Relaxed structures: InGaPSb

In InGaPSb, a fraction x of the Ga atoms was replaced by Al. Every composition used one cell of 8 atoms with 2 of these sites, and the atoms and the lattice relaxed.

InGaPSb (Pm), relaxed in HSE06 (our DFT code):
{"group": "Pm", "cell": {"a": 6.019, "b": 4.24, "c": 8.505, "beta": 90.05}, "sites": [["Ga", "1a", 0.0275, 0, 0.5066], ["Ga", "1b", 0.478, 0.5, 0.7404], ["In", "1a", 0.0243, 0, 0.9928], ["In", "1b", 0.4737, 0.5, 0.2601], ["P", "1a", 0.2327, 0, 0.2628], ["P", "1a", 0.2654, 0, 0.7364], ["Sb", "1b", 0.7297, 0.5, 0.9902], ["Sb", "1b", 0.7688, 0.5, 0.5108]]}

InGaPSb (Pm), relaxed in r2SCAN (our DFT code):
{"group": "Pm", "cell": {"a": 6.017, "b": 4.24, "c": 8.508, "beta": 90.07}, "sites": [["Ga", "1a", 0.0278, 0, 0.5068], ["Ga", "1b", 0.4782, 0.5, 0.7399], ["In", "1a", 0.0245, 0, 0.9924], ["In", "1b", 0.4734, 0.5, 0.2606], ["P", "1a", 0.2316, 0, 0.2635], ["P", "1a", 0.2661, 0, 0.7356], ["Sb", "1b", 0.7286, 0.5, 0.9899], ["Sb", "1b", 0.7697, 0.5, 0.5113]]}

InGaPSb (Pm), relaxed in rev-vdW-DF2 (VASP):
{"group": "Pm", "cell": {"a": 6.052, "b": 4.258, "c": 8.558, "beta": 90.07}, "sites": [["Ga", "1a", 0.0283, 0, 0.5068], ["Ga", "1b", 0.4772, 0.5, 0.7398], ["In", "1a", 0.0255, 0, 0.9923], ["In", "1b", 0.4737, 0.5, 0.2608], ["P", "1a", 0.2316, 0, 0.2633], ["P", "1a", 0.2659, 0, 0.7356], ["Sb", "1b", 0.7281, 0.5, 0.99], ["Sb", "1b", 0.7696, 0.5, 0.5114]]}

InGaPSb (Pm), relaxed in revTPSS (VASP):
{"group": "Pm", "cell": {"a": 6.014, "b": 4.237, "c": 8.522, "beta": 90.07}, "sites": [["Ga", "1a", 0.0282, 0, 0.5075], ["Ga", "1b", 0.478, 0.5, 0.7394], ["In", "1a", 0.0253, 0, 0.9915], ["In", "1b", 0.4739, 0.5, 0.2614], ["P", "1a", 0.23, 0, 0.2637], ["P", "1a", 0.2672, 0, 0.7349], ["Sb", "1b", 0.7271, 0.5, 0.9897], ["Sb", "1b", 0.7704, 0.5, 0.5119]]}

InGaPSb (Pm), relaxed in PBEsol0+SOC (our DFT code):
{"group": "Pm", "cell": {"a": 5.966, "b": 4.189, "c": 8.406, "beta": 90.06}, "sites": [["Ga", "1a", 0.0271, 0, 0.5064], ["Ga", "1b", 0.4773, 0.5, 0.7404], ["In", "1a", 0.0248, 0, 0.9927], ["In", "1b", 0.4743, 0.5, 0.2602], ["P", "1a", 0.2327, 0, 0.2626], ["P", "1a", 0.2653, 0, 0.7363], ["Sb", "1b", 0.7298, 0.5, 0.9901], ["Sb", "1b", 0.7686, 0.5, 0.5113]]}

In2AlGaP2Sb2 (Pm), relaxed in PBEsol (our DFT code):
{"group": "Pm", "cell": {"a": 5.993, "b": 4.228, "c": 8.47, "beta": 90.06}, "sites": [["Al", "1b", 0.4719, 0.5, 0.7407], ["Ga", "1a", 0.0276, 0, 0.5042], ["In", "1a", 0.0249, 0, 0.9931], ["In", "1b", 0.476, 0.5, 0.2616], ["P", "1a", 0.2345, 0, 0.2622], ["P", "1a", 0.2655, 0, 0.7349], ["Sb", "1b", 0.7292, 0.5, 0.99], ["Sb", "1b", 0.7704, 0.5, 0.5133]]}

In2AlGaP2Sb2 (Pm), relaxed in rev-vdW-DF2 (VASP):
{"group": "Pm", "cell": {"a": 6.055, "b": 4.251, "c": 8.56, "beta": 90.02}, "sites": [["Al", "1b", 0.4719, 0.5, 0.7402], ["Ga", "1a", 0.028, 0, 0.5049], ["In", "1a", 0.0258, 0, 0.9933], ["In", "1b", 0.4767, 0.5, 0.2613], ["P", "1a", 0.2336, 0, 0.2629], ["P", "1a", 0.2663, 0, 0.7349], ["Sb", "1b", 0.7281, 0.5, 0.9893], ["Sb", "1b", 0.7696, 0.5, 0.5132]]}

In2AlGaP2Sb2 (Pm), relaxed in revTPSS (VASP):
{"group": "Pm", "cell": {"a": 6.014, "b": 4.241, "c": 8.515, "beta": 90.06}, "sites": [["Al", "1b", 0.4722, 0.5, 0.7403], ["Ga", "1a", 0.0274, 0, 0.5045], ["In", "1a", 0.0245, 0, 0.9922], ["In", "1b", 0.4768, 0.5, 0.2625], ["P", "1a", 0.2331, 0, 0.2628], ["P", "1a", 0.2669, 0, 0.7338], ["Sb", "1b", 0.7279, 0.5, 0.99], ["Sb", "1b", 0.7713, 0.5, 0.5139]]}

In2AlGaP2Sb2 (Pm), relaxed in TM (VASP):
{"group": "Pm", "cell": {"a": 5.992, "b": 4.211, "c": 8.466, "beta": 90.01}, "sites": [["Al", "1b", 0.4719, 0.5, 0.26], ["Ga", "1a", 0.0288, 0, 0.4948], ["In", "1a", 0.025, 0, 0.0081], ["In", "1b", 0.4758, 0.5, 0.737], ["P", "1a", 0.2324, 0, 0.7377], ["P", "1a", 0.2676, 0, 0.266], ["Sb", "1b", 0.7271, 0.5, 0.0102], ["Sb", "1b", 0.7715, 0.5, 0.4861]]}

In2AlGaP2Sb2 (Pm), relaxed in PBEsol0+SOC (our DFT code):
{"group": "Pm", "cell": {"a": 5.971, "b": 4.197, "c": 8.409, "beta": 90.0}, "sites": [["Al", "1b", 0.4729, 0.5, 0.7407], ["Ga", "1a", 0.0267, 0, 0.5047], ["In", "1a", 0.0246, 0, 0.9941], ["In", "1b", 0.4764, 0.5, 0.2605], ["P", "1a", 0.235, 0, 0.2624], ["P", "1a", 0.2644, 0, 0.7359], ["Sb", "1b", 0.7306, 0.5, 0.9897], ["Sb", "1b", 0.7694, 0.5, 0.5121]]}

InAlPSb (Pm), relaxed in HSE06 (our DFT code):
{"group": "Pm", "cell": {"a": 6.022, "b": 4.245, "c": 8.5, "beta": 90.05}, "sites": [["Al", "1a", 0.0294, 0, 0.5046], ["Al", "1b", 0.4736, 0.5, 0.7407], ["In", "1a", 0.0233, 0, 0.9931], ["In", "1b", 0.4758, 0.5, 0.261], ["P", "1a", 0.2336, 0, 0.2618], ["P", "1a", 0.2655, 0, 0.7359], ["Sb", "1b", 0.7295, 0.5, 0.9899], ["Sb", "1b", 0.7693, 0.5, 0.513]]}

InAlPSb (Pm), relaxed in PBEsol (our DFT code):
{"group": "Pm", "cell": {"a": 6.0, "b": 4.236, "c": 8.473, "beta": 90.09}, "sites": [["Al", "1a", 0.0299, 0, 0.504], ["Al", "1b", 0.4722, 0.5, 0.741], ["In", "1a", 0.0237, 0, 0.9926], ["In", "1b", 0.4757, 0.5, 0.2616], ["P", "1a", 0.2339, 0, 0.261], ["P", "1a", 0.2655, 0, 0.7358], ["Sb", "1b", 0.7295, 0.5, 0.9903], ["Sb", "1b", 0.7695, 0.5, 0.5137]]}

InAlPSb (Pm), relaxed in r2SCAN (our DFT code):
{"group": "Pm", "cell": {"a": 6.029, "b": 4.249, "c": 8.512, "beta": 90.07}, "sites": [["Al", "1a", 0.0294, 0, 0.5046], ["Al", "1b", 0.4734, 0.5, 0.7406], ["In", "1a", 0.0236, 0, 0.9932], ["In", "1b", 0.4759, 0.5, 0.2611], ["P", "1a", 0.2333, 0, 0.2622], ["P", "1a", 0.2657, 0, 0.7354], ["Sb", "1b", 0.7292, 0.5, 0.9898], ["Sb", "1b", 0.7694, 0.5, 0.5132]]}

InAlPSb (Pm), relaxed in rev-vdW-DF2 (VASP):
{"group": "Pm", "cell": {"a": 6.051, "b": 4.263, "c": 8.54, "beta": 90.1}, "sites": [["Al", "1a", 0.0303, 0, 0.5041], ["Al", "1b", 0.4721, 0.5, 0.7406], ["In", "1a", 0.0235, 0, 0.9924], ["In", "1b", 0.4763, 0.5, 0.262], ["P", "1a", 0.233, 0, 0.262], ["P", "1a", 0.2661, 0, 0.7346], ["Sb", "1b", 0.7284, 0.5, 0.9901], ["Sb", "1b", 0.7702, 0.5, 0.5142]]}

InAlPSb (Pm), relaxed in revTPSS (VASP):
{"group": "Pm", "cell": {"a": 6.024, "b": 4.249, "c": 8.512, "beta": 90.11}, "sites": [["Al", "1a", 0.0305, 0, 0.5038], ["Al", "1b", 0.4723, 0.5, 0.7409], ["In", "1a", 0.023, 0, 0.9912], ["In", "1b", 0.4764, 0.5, 0.263], ["P", "1a", 0.2324, 0, 0.2614], ["P", "1a", 0.2667, 0, 0.7341], ["Sb", "1b", 0.728, 0.5, 0.9907], ["Sb", "1b", 0.7706, 0.5, 0.5148]]}

InAlPSb (Pm), relaxed in TM (VASP):
{"group": "Pm", "cell": {"a": 5.992, "b": 4.224, "c": 8.462, "beta": 90.13}, "sites": [["Al", "1a", 0.031, 0, 0.5031], ["Al", "1b", 0.4715, 0.5, 0.7413], ["In", "1a", 0.024, 0, 0.9901], ["In", "1b", 0.4758, 0.5, 0.2643], ["P", "1a", 0.2319, 0, 0.2607], ["P", "1a", 0.2672, 0, 0.7333], ["Sb", "1b", 0.7275, 0.5, 0.9914], ["Sb", "1b", 0.7711, 0.5, 0.5158]]}
